Relaxed structures: NbS2

In NbS2, every Nb atom was replaced by Mo or W. Each began in the structure of NbS2, and the atoms and the lattice relaxed within its symmetry.

MoS2 (R-3m), unstable to distortion according to a learned potential, relaxed in HSE06+D3(BJ) (our DFT code):
{"group": "R-3m", "cell": {"a": 3.097, "c": 17.66}, "sites": [["Mo", "3a", 0, 0, 0], ["S", "6c", 0, 0, 0.2436]]}

MoS2 (R-3m), unstable to distortion according to a learned potential, relaxed in rev-vdW-DF2 (CP2K):
{"group": "R-3m", "cell": {"a": 3.193, "c": 18.225}, "sites": [["Mo", "3a", 0, 0, 0], ["S", "6c", 0, 0, 0.2455]]}

WS2 (R-3m), unstable to distortion according to a learned potential, relaxed in rVV10 (our DFT code):
{"group": "R-3m", "cell": {"a": 3.239, "c": 18.362}, "sites": [["S", "6c", 0, 0, 0.2468], ["W", "3a", 0, 0, 0]]}

WS2 (R-3m), unstable to distortion according to a learned potential, relaxed in HSE06+D3(BJ) (our DFT code):
{"group": "R-3m", "cell": {"a": 3.119, "c": 17.675}, "sites": [["S", "6c", 0, 0, 0.2438], ["W", "3a", 0, 0, 0]]}

WS2 (R-3m), unstable to distortion according to a learned potential, relaxed in rev-vdW-DF2 (CP2K):
{"group": "R-3m", "cell": {"a": 3.188, "c": 18.287}, "sites": [["S", "6c", 0, 0, 0.2464], ["W", "3a", 0, 0, 0]]}

MoS2 (R-3m), held on the lattice of NbS2, relaxed in r2SCAN+D3(BJ) (our DFT code):
{"group": "R-3m", "cell": {"a": 3.37, "c": 18.131}, "sites": [["Mo", "3a", 0, 0, 0], ["S", "6c", 0, 0, 0.2519]]}

MoS2 (R-3m), held on the lattice of NbS2, relaxed in rVV10 (our DFT code):
{"group": "R-3m", "cell": {"a": 3.409, "c": 18.257}, "sites": [["Mo", "3a", 0, 0, 0], ["S", "6c", 0, 0, 0.251]]}

MoS2 (R-3m), held on the lattice of NbS2, relaxed in HSE06+D3(BJ) (our DFT code):
{"group": "R-3m", "cell": {"a": 3.296, "c": 17.586}, "sites": [["Mo", "3a", 0, 0, 0], ["S", "6c", 0, 0, 0.2485]]}

MoS2 (R-3m), held on the lattice of NbS2, relaxed in rev-vdW-DF2 (CP2K):
{"group": "R-3m", "cell": {"a": 3.363, "c": 18.206}, "sites": [["Mo", "3a", 0, 0, 0], ["S", "6c", 0, 0, 0.2502]]}
